Relaxed structures: NbRuRhAl

In NbRuRhAl, every Al atom was replaced by Cu or Ga. Each began in the structure of NbRuRhAl, and the atoms and the lattice relaxed within its symmetry.

NbRuRhAl (P4mm), relaxed in PBE (VASP):
{"group": "P4mm", "cell": {"a": 3.021, "c": 6.485}, "sites": [["Al", "1a", 0, 0, 0.9977], ["Nb", "1a", 0, 0, 0.511], ["Rh", "1b", 0.5, 0.5, 0.2277], ["Ru", "1b", 0.5, 0.5, 0.7636]]}

NbRuRhAl (P4mm), relaxed in r2SCAN+D3(BJ) (our DFT code):
{"group": "P4mm", "cell": {"a": 2.991, "c": 6.415}, "sites": [["Al", "1a", 0, 0, 0.9978], ["Nb", "1a", 0, 0, 0.5106], ["Rh", "1b", 0.5, 0.5, 0.2273], ["Ru", "1b", 0.5, 0.5, 0.7643]]}

NbRuRhCu (P4mm), relaxed in PBEsol (our DFT code):
{"group": "P4mm", "cell": {"a": 3.147, "c": 5.648}, "sites": [["Cu", "1a", 0, 0, 0.0002], ["Nb", "1a", 0, 0, 0.5045], ["Rh", "1b", 0.5, 0.5, 0.2355], ["Ru", "1b", 0.5, 0.5, 0.7597]]}

NbRuRhCu (P4mm), relaxed in PBE (VASP):
{"group": "P4mm", "cell": {"a": 3.184, "c": 5.728}, "sites": [["Cu", "1a", 0, 0, 0.0001], ["Nb", "1a", 0, 0, 0.505], ["Rh", "1b", 0.5, 0.5, 0.237], ["Ru", "1b", 0.5, 0.5, 0.7579]]}

NbRuRhCu (P4mm), relaxed in r2SCAN+D3(BJ) (our DFT code):
{"group": "P4mm", "cell": {"a": 3.148, "c": 5.658}, "sites": [["Cu", "1a", 0, 0, 0.0004], ["Nb", "1a", 0, 0, 0.5044], ["Rh", "1b", 0.5, 0.5, 0.2354], ["Ru", "1b", 0.5, 0.5, 0.7598]]}

NbRuRhGa (P4mm), relaxed in PBEsol (our DFT code):
{"group": "P4mm", "cell": {"a": 3.001, "c": 6.411}, "sites": [["Ga", "1a", 0, 0, 0.998], ["Nb", "1a", 0, 0, 0.5099], ["Rh", "1b", 0.5, 0.5, 0.2286], ["Ru", "1b", 0.5, 0.5, 0.7635]]}

NbRuRhGa (P4mm), relaxed in PBE (VASP):
{"group": "P4mm", "cell": {"a": 3.038, "c": 6.492}, "sites": [["Ga", "1a", 0, 0, 0.998], ["Nb", "1a", 0, 0, 0.5106], ["Rh", "1b", 0.5, 0.5, 0.2297], ["Ru", "1b", 0.5, 0.5, 0.7618]]}

NbRuRhGa (P4mm), relaxed in r2SCAN+D3(BJ) (our DFT code):
{"group": "P4mm", "cell": {"a": 3.005, "c": 6.405}, "sites": [["Ga", "1a", 0, 0, 0.9981], ["Nb", "1a", 0, 0, 0.51], ["Rh", "1b", 0.5, 0.5, 0.2281], ["Ru", "1b", 0.5, 0.5, 0.7638]]}

NbRuRhCu (P4mm), held on the lattice of NbRuRhAl, relaxed in r2SCAN (our DFT code):
{"group": "P4mm", "cell": {"a": 3.005, "c": 6.443}, "sites": [["Cu", "1a", 0, 0, 0.9999], ["Nb", "1a", 0, 0, 0.5084], ["Rh", "1b", 0.5, 0.5, 0.2416], ["Ru", "1b", 0.5, 0.5, 0.75]]}

NbRuRhCu (P4mm), held on the lattice of NbRuRhAl, relaxed in PBEsol (our DFT code):
{"group": "P4mm", "cell": {"a": 2.989, "c": 6.42}, "sites": [["Cu", "1a", 0, 0, 0.9997], ["Nb", "1a", 0, 0, 0.5088], ["Rh", "1b", 0.5, 0.5, 0.2387], ["Ru", "1b", 0.5, 0.5, 0.7529]]}

NbRuRhCu (P4mm), held on the lattice of NbRuRhAl, relaxed in PBE (VASP):
{"group": "P4mm", "cell": {"a": 3.021, "c": 6.485}, "sites": [["Cu", "1a", 0, 0, 0.9995], ["Nb", "1a", 0, 0, 0.5085], ["Rh", "1b", 0.5, 0.5, 0.243], ["Ru", "1b", 0.5, 0.5, 0.749]]}

NbRuRhCu (P4mm), held on the lattice of NbRuRhAl, relaxed in r2SCAN+D3(BJ) (our DFT code):
{"group": "P4mm", "cell": {"a": 2.991, "c": 6.415}, "sites": [["Cu", "1a", 0, 0, 0.9999], ["Nb", "1a", 0, 0, 0.5084], ["Rh", "1b", 0.5, 0.5, 0.2397], ["Ru", "1b", 0.5, 0.5, 0.7519]]}
